Relaxed structures: Y2HfP3

In Y2HfP3, every P atom was replaced by N or As. Each began in the structure of Y2HfP3, and the atoms and the lattice relaxed within its symmetry.

Y2HfP3 (P-3m1), relaxed in BEEF-vdW (VASP):
{"group": "P-3m1", "cell": {"a": 3.884, "c": 9.586}, "sites": [["Hf", "1a", 0, 0, 0], ["P", "1b", 0, 0, 0.5], ["P", "2d", "1/3", "2/3", 0.8489], ["Y", "2d", "1/3", "2/3", 0.3273]]}

Y2HfP3 (P-3m1), relaxed in AM05 (VASP):
{"group": "P-3m1", "cell": {"a": 3.838, "c": 9.477}, "sites": [["Hf", "1a", 0, 0, 0], ["P", "1b", 0, 0, 0.5], ["P", "2d", "1/3", "2/3", 0.849], ["Y", "2d", "1/3", "2/3", 0.3269]]}

Y2HfP3 (P-3m1), relaxed in r2SCAN+SOC (our DFT code):
{"group": "P-3m1", "cell": {"a": 3.886, "c": 9.6}, "sites": [["Hf", "1a", 0, 0, 0], ["P", "1b", 0, 0, 0.5], ["P", "2d", "1/3", "2/3", 0.8495], ["Y", "2d", "1/3", "2/3", 0.3273]]}

Y2HfP3 (P-3m1), relaxed in HSE06 (our DFT code):
{"group": "P-3m1", "cell": {"a": 3.875, "c": 9.578}, "sites": [["Hf", "1a", 0, 0, 0], ["P", "1b", 0, 0, 0.5], ["P", "2d", "1/3", "2/3", 0.8486], ["Y", "2d", "1/3", "2/3", 0.3276]]}

Y2HfP3 (P-3m1), relaxed in rev-vdW-DF2 (CP2K):
{"group": "P-3m1", "cell": {"a": 3.871, "c": 9.543}, "sites": [["Hf", "1a", 0, 0, 0], ["P", "1b", 0, 0, 0.5], ["P", "2d", "1/3", "2/3", 0.849], ["Y", "2d", "1/3", "2/3", 0.3275]]}

Y2HfN3 (P-3m1), relaxed in AM05 (VASP):
{"group": "P-3m1", "cell": {"a": 3.316, "c": 8.239}, "sites": [["Hf", "1a", 0, 0, 0], ["N", "1b", 0, 0, 0.5], ["N", "2d", "1/3", "2/3", 0.8533], ["Y", "2d", "1/3", "2/3", 0.3305]]}

Y2HfN3 (P-3m1), relaxed in rev-vdW-DF2 (CP2K):
{"group": "P-3m1", "cell": {"a": 3.338, "c": 8.296}, "sites": [["Hf", "1a", 0, 0, 0], ["N", "1b", 0, 0, 0.5], ["N", "2d", "1/3", "2/3", 0.8549], ["Y", "2d", "1/3", "2/3", 0.3308]]}

Y2HfAs3 (P-3m1), relaxed in PBEsol (our DFT code):
{"group": "P-3m1", "cell": {"a": 3.954, "c": 9.743}, "sites": [["As", "1b", 0, 0, 0.5], ["As", "2d", "1/3", "2/3", 0.8476], ["Hf", "1a", 0, 0, 0], ["Y", "2d", "1/3", "2/3", 0.3274]]}

Y2HfAs3 (P-3m1), relaxed in BEEF-vdW (VASP):
{"group": "P-3m1", "cell": {"a": 4.011, "c": 9.88}, "sites": [["As", "1b", 0, 0, 0.5], ["As", "2d", "1/3", "2/3", 0.8478], ["Hf", "1a", 0, 0, 0], ["Y", "2d", "1/3", "2/3", 0.3275]]}

Y2HfAs3 (P-3m1), relaxed in AM05 (VASP):
{"group": "P-3m1", "cell": {"a": 3.952, "c": 9.742}, "sites": [["As", "1b", 0, 0, 0.5], ["As", "2d", "1/3", "2/3", 0.848], ["Hf", "1a", 0, 0, 0], ["Y", "2d", "1/3", "2/3", 0.3272]]}

Y2HfAs3 (P-3m1), relaxed in r2SCAN+SOC (our DFT code):
{"group": "P-3m1", "cell": {"a": 3.996, "c": 9.853}, "sites": [["As", "1b", 0, 0, 0.5], ["As", "2d", "1/3", "2/3", 0.8483], ["Hf", "1a", 0, 0, 0], ["Y", "2d", "1/3", "2/3", 0.3277]]}

Y2HfAs3 (P-3m1), relaxed in HSE06 (our DFT code):
{"group": "P-3m1", "cell": {"a": 3.989, "c": 9.841}, "sites": [["As", "1b", 0, 0, 0.5], ["As", "2d", "1/3", "2/3", 0.8476], ["Hf", "1a", 0, 0, 0], ["Y", "2d", "1/3", "2/3", 0.3278]]}

Y2HfAs3 (P-3m1), relaxed in rev-vdW-DF2 (CP2K):
{"group": "P-3m1", "cell": {"a": 3.997, "c": 9.836}, "sites": [["As", "1b", 0, 0, 0.5], ["As", "2d", "1/3", "2/3", 0.8481], ["Hf", "1a", 0, 0, 0], ["Y", "2d", "1/3", "2/3", 0.3278]]}

Y2HfAs3 (P-3m1), held on the lattice of Y2HfP3, relaxed in r2SCAN (our DFT code):
{"group": "P-3m1", "cell": {"a": 3.887, "c": 9.6}, "sites": [["As", "1b", 0, 0, 0.5], ["As", "2d", "1/3", "2/3", 0.8469], ["Hf", "1a", 0, 0, 0], ["Y", "2d", "1/3", "2/3", 0.3277]]}

Y2HfAs3 (P-3m1), held on the lattice of Y2HfP3, relaxed in PBEsol (our DFT code):
{"group": "P-3m1", "cell": {"a": 3.842, "c": 9.484}, "sites": [["As", "1b", 0, 0, 0.5], ["As", "2d", "1/3", "2/3", 0.8461], ["Hf", "1a", 0, 0, 0], ["Y", "2d", "1/3", "2/3", 0.3274]]}

Y2HfAs3 (P-3m1), held on the lattice of Y2HfP3, relaxed in AM05 (VASP):
{"group": "P-3m1", "cell": {"a": 3.838, "c": 9.477}, "sites": [["As", "1b", 0, 0, 0.5], ["As", "2d", "1/3", "2/3", 0.8463], ["Hf", "1a", 0, 0, 0], ["Y", "2d", "1/3", "2/3", 0.3273]]}

Y2HfAs3 (P-3m1), held on the lattice of Y2HfP3, relaxed in r2SCAN+SOC (our DFT code):
{"group": "P-3m1", "cell": {"a": 3.886, "c": 9.6}, "sites": [["As", "1b", 0, 0, 0.5], ["As", "2d", "1/3", "2/3", 0.847], ["Hf", "1a", 0, 0, 0], ["Y", "2d", "1/3", "2/3", 0.3276]]}

Y2HfAs3 (P-3m1), held on the lattice of Y2HfP3, relaxed in HSE06 (our DFT code):
{"group": "P-3m1", "cell": {"a": 3.876, "c": 9.578}, "sites": [["As", "1b", 0, 0, 0.5], ["As", "2d", "1/3", "2/3", 0.8461], ["Hf", "1a", 0, 0, 0], ["Y", "2d", "1/3", "2/3", 0.3279]]}

Y2HfAs3 (P-3m1), held on the lattice of Y2HfP3, relaxed in rev-vdW-DF2 (CP2K):
{"group": "P-3m1", "cell": {"a": 3.871, "c": 9.543}, "sites": [["As", "1b", 0, 0, 0.5], ["As", "2d", "1/3", "2/3", 0.8465], ["Hf", "1a", 0, 0, 0], ["Y", "2d", "1/3", "2/3", 0.3277]]}
